Relaxed structures: SiO2

In SiO2, a fraction x of the O atoms was replaced by Se. Every composition used one cell of 6 atoms with 4 of these sites, and the atoms and the lattice relaxed.

SiO2 (I-42d), relaxed in r2SCAN (VASP):
{"group": "I-42d", "cell": {"a": 4.962, "c": 7.325}, "sites": [["O", "8d", 0.0954, 0.75, 0.125], ["Si", "4a", 0, 0, 0]]}

SiO2 (I-42d), relaxed in TM (VASP):
{"group": "I-42d", "cell": {"a": 4.853, "c": 7.314}, "sites": [["O", "8d", 0.1181, 0.75, 0.125], ["Si", "4a", 0, 0, 0]]}

Si2SeO3 (C2), relaxed in PBEsol (VASP):
{"group": "C2", "cell": {"a": 8.891, "b": 4.879, "c": 5.549, "beta": 118.79}, "sites": [["O", "2a", 0, 0.7488, 0], ["O", "4c", 0.2451, 0.5944, 0.8936], ["Se", "2b", 0, 0.0999, 0.5], ["Si", "4c", 0.1317, 0.8562, 0.8938]]}

Si2SeO3 (C2), relaxed in TM (VASP):
{"group": "C2", "cell": {"a": 8.759, "b": 4.783, "c": 5.45, "beta": 117.58}, "sites": [["O", "2a", 0, 0.728, 0], ["O", "4c", 0.2464, 0.1013, 0.1107], ["Se", "2b", 0, 0.1074, 0.5], ["Si", "4c", 0.1313, 0.8559, 0.8923]]}

SiSeO (I212121), unstable to distortion according to a learned potential, relaxed in r2SCAN (VASP):
{"group": "I2_12_12_1", "cell": {"a": 4.809, "b": 6.061, "c": 8.516}, "sites": [["O", "4b", 0.25, 0.1506, 0.5], ["Se", "4a", 0.245, 0.5, 0.75], ["Si", "4c", 0, 0.25, 0.61]]}

SiSeO (I212121), unstable to distortion according to a learned potential, relaxed in PBEsol (VASP):
{"group": "I2_12_12_1", "cell": {"a": 4.796, "b": 6.003, "c": 8.496}, "sites": [["O", "4b", 0.25, 0.1437, 0.5], ["Se", "4a", 0.2464, 0.5, 0.25], ["Si", "4c", 0, 0.25, 0.6106]]}

Si2Se3O (C2), relaxed in PBEsol (VASP):
{"group": "C2", "cell": {"a": 9.977, "b": 5.931, "c": 5.406, "beta": 119.67}, "sites": [["O", "2a", 0, 0.992, 0], ["Se", "2b", 0, 0.6602, 0.5], ["Se", "4c", 0.2247, 0.1577, 0.7418], ["Si", "4c", 0.1163, 0.8912, 0.8891]]}

SiSe2 (I-42d), relaxed in TM (VASP):
{"group": "I-42d", "cell": {"a": 5.814, "c": 8.936}, "sites": [["Se", "8d", 0.235, 0.75, 0.125], ["Si", "4a", 0, 0, 0]]}
